Relaxed structures: Zr6PtGe2

One point defect at a time was put into Zr6PtGe2: Zr vacancy (11-fold site); Pt-on-Zr antisite (4-fold site); Pt interstitial. The perfect cell has 27 atoms. Its lattice was held, and the atoms relaxed.

Zr6PtGe2 (P31m), relaxed in r2SCAN:
{"group": "P31m", "cell": {"a": 7.628, "c": 3.644}, "sites": [["Ge", "2b", "1/3", "2/3", 0.5003], ["Pt", "1a", 0, 0, 0.9994], ["Zr", "3c", 0, 0.2614, 0.4999], ["Zr", "3c", 0, 0.5891, 0.0001]]}

Zr6PtGe2 (P31m), relaxed in PBEsol:
{"group": "P31m", "cell": {"a": 7.558, "c": 3.599}, "sites": [["Ge", "2b", "1/3", "2/3", 0.5002], ["Pt", "1a", 0, 0, 0.9996], ["Zr", "3c", 0, 0.263, 0.5], ["Zr", "3c", 0, 0.5887, 0]]}

A neutral Zr vacancy (11-fold site) in Zr6PtGe2 (P31m), 27-atom cell, relaxed in r2SCAN:
26
Lattice="-3.8139 -6.6058 3.644 7.6277 0 3.644 -3.8139 6.6058 3.644" pbc="T T T"
Zr -1.526 -2.636 3.649
Pt 0.012 0 3.63
Zr -1.526 2.636 3.649
Zr 3.136 0 3.794
Zr -2.757 -4.96 5.361
Ge -3.766 -2.293 5.428
Zr 5.672 0 5.435
Ge -3.766 2.293 5.428
Zr -2.757 4.96 5.361
Ge 0.003 -4.316 5.523
Ge 3.832 -2.231 5.472
Zr 0.971 -1.666 5.537
Zr -2.091 0 5.517
Zr 0.971 1.666 5.537
Ge 3.832 2.231 5.472
Ge 0.003 4.316 5.523
Zr 3.176 0 7.184
Zr 2.259 -3.898 7.275
Zr -1.574 -2.765 7.305
Zr -1.574 2.765 7.305
Zr 2.259 3.898 7.275
Pt -0.12 0 7.4
Zr 1.063 -1.725 9.12
Zr -2.236 0 9.058
Zr 1.063 1.725 9.12
Pt -0.068 0 10.799

A neutral Zr vacancy (11-fold site) in Zr6PtGe2 (P31m), 27-atom cell, relaxed in PBEsol:
26
Lattice="-3.779 -6.5455 3.5987 7.5581 0 3.5987 -3.779 6.5455 3.5987" pbc="T T T"
Zr -1.523 -2.607 3.609
Pt 0.011 0 3.586
Zr -1.523 2.607 3.609
Zr 3.106 0 3.71
Zr -2.729 -4.903 5.289
Zr -2.729 4.903 5.289
Ge 0 -4.282 5.438
Ge -3.737 -2.264 5.379
Ge 3.796 -2.199 5.404
Zr 5.604 0 5.369
Ge 3.796 2.199 5.404
Ge -3.737 2.264 5.379
Ge 0 4.282 5.438
Zr 0.974 -1.661 5.463
Zr -2.071 0 5.464
Zr 0.974 1.661 5.463
Zr 3.143 0 7.129
Zr 2.235 -3.859 7.181
Zr -1.551 -2.741 7.217
Zr -1.551 2.741 7.217
Zr 2.235 3.859 7.181
Pt -0.093 0 7.312
Zr -2.217 0 8.922
Zr 1.059 -1.73 9.016
Zr 1.059 1.73 9.016
Pt -0.081 0 10.659

A neutral Pt-on-Zr antisite (4-fold site) in Zr6PtGe2 (P31m), 27-atom cell, relaxed in r2SCAN:
27
Lattice="-3.8139 -6.6058 3.644 7.6277 0 3.644 -3.8139 6.6058 3.644" pbc="T T T"
Zr -1.563 -2.739 3.643
Pt 0.018 0 3.636
Zr 3.234 0 3.563
Zr -1.563 2.739 3.643
Pt 7.591 0 3.659
Ge 3.823 -2.243 5.449
Zr -1.998 0 5.385
Ge 3.823 2.243 5.449
Zr -2.794 -4.908 5.454
Ge -0.013 -4.346 5.499
Ge -3.809 -2.201 5.472
Zr 1.015 -1.714 5.459
Zr 5.61 0 5.53
Zr 1.015 1.714 5.459
Ge -3.809 2.201 5.472
Ge -0.013 4.346 5.499
Zr -2.794 4.908 5.454
Zr 2.238 -3.955 7.273
Zr -1.588 -2.596 7.32
Pt -0.013 0 7.266
Zr 3.131 0 7.294
Zr -1.588 2.596 7.32
Zr 2.238 3.955 7.273
Zr -4.415 0 7.36
Zr 0.993 -1.666 9.126
Pt -2.135 0 9.077
Zr 0.993 1.666 9.126

A neutral Pt-on-Zr antisite (4-fold site) in Zr6PtGe2 (P31m), 27-atom cell, relaxed in PBEsol:
27
Lattice="-3.779 -6.5455 3.5987 7.5581 0 3.5987 -3.779 6.5455 3.5987" pbc="T T T"
Zr 3.185 0 3.543
Zr -1.548 -2.712 3.598
Pt 0.011 0 3.592
Pt 7.531 0 3.607
Zr -1.548 2.712 3.598
Zr -1.992 0 5.333
Zr -2.764 -4.85 5.387
Ge -0.008 -4.33 5.428
Ge -3.775 -2.185 5.399
Ge 3.787 -2.219 5.382
Zr 1.006 -1.714 5.394
Zr 5.549 0 5.446
Zr 1.006 1.714 5.394
Ge -3.775 2.185 5.399
Ge 3.787 2.219 5.382
Ge -0.008 4.33 5.428
Zr -2.764 4.85 5.387
Zr 2.223 -3.923 7.177
Zr -1.566 -2.583 7.23
Pt -0.016 0 7.184
Zr 3.103 0 7.196
Zr -1.566 2.583 7.23
Zr 2.223 3.923 7.177
Zr -4.389 0 7.254
Zr 0.992 -1.67 9.006
Pt -2.117 0 8.981
Zr 0.992 1.67 9.006

A neutral Pt interstitial in Zr6PtGe2 (P31m), 27-atom cell, relaxed in r2SCAN:
28
Lattice="-3.8139 -6.6058 3.644 7.6277 0 3.644 -3.8139 6.6058 3.644" pbc="T T T"
Zr -1.419 2.792 3.517
Zr 3.1 -0.082 3.686
Pt -0.064 0.056 3.657
Zr -1.743 -2.358 3.788
Ge -3.793 2.265 4.728
Zr -2.725 -4.84 5.442
Zr 0.963 -1.716 5.445
Zr 5.703 0.091 5.396
Zr 1.018 1.732 5.399
Ge 3.834 2.262 5.411
Ge -3.838 -2.098 5.496
Ge 3.894 -2.124 5.498
Ge 0.001 4.405 5.498
Zr -2.071 0.201 5.587
Zr -2.872 4.79 5.586
Ge 0.019 -4.34 5.991
Zr 3.105 -0.056 7.162
Pt -3.796 2.26 7.172
Zr 2.188 4.056 7.161
Zr 2.418 -3.805 7.328
Zr -1.648 -2.534 7.33
Pt -7.563 -0.007 7.295
Pt 0.055 0.138 7.302
Zr -4.633 -0.259 7.429
Zr -1.197 2.8 7.433
Zr 0.967 -1.64 9.04
Zr -1.998 0.134 9.086
Zr 1.186 1.803 9.229

A neutral Pt interstitial in Zr6PtGe2 (P31m), 27-atom cell, relaxed in PBEsol:
28
Lattice="-3.779 -6.5455 3.5987 7.5581 0 3.5987 -3.779 6.5455 3.5987" pbc="T T T"
Zr -1.39 2.766 3.479
Zr 3.064 -0.087 3.65
Pt -0.044 0.062 3.61
Zr -1.728 -2.325 3.721
Ge -3.76 2.244 4.652
Zr 5.63 0.096 5.343
Zr 1.024 1.731 5.343
Ge 3.799 2.243 5.347
Zr -2.683 -4.777 5.369
Ge -3.792 -2.079 5.426
Ge 3.852 -2.115 5.426
Zr 0.961 -1.726 5.369
Ge -0.003 4.375 5.427
Zr -2.06 0.201 5.509
Zr -2.843 4.739 5.509
Ge 0.019 -4.302 5.954
Zr 3.067 -0.071 7.077
Pt -3.762 2.241 7.094
Zr 2.16 4.035 7.077
Zr 2.405 -3.774 7.248
Zr -1.633 -2.502 7.248
Pt -7.509 0.006 7.205
Pt 0.051 0.115 7.206
Zr -4.6 -0.261 7.319
Zr -1.176 2.768 7.32
Zr 0.962 -1.643 8.94
Zr -2.001 0.139 8.966
Zr 1.179 1.79 9.106
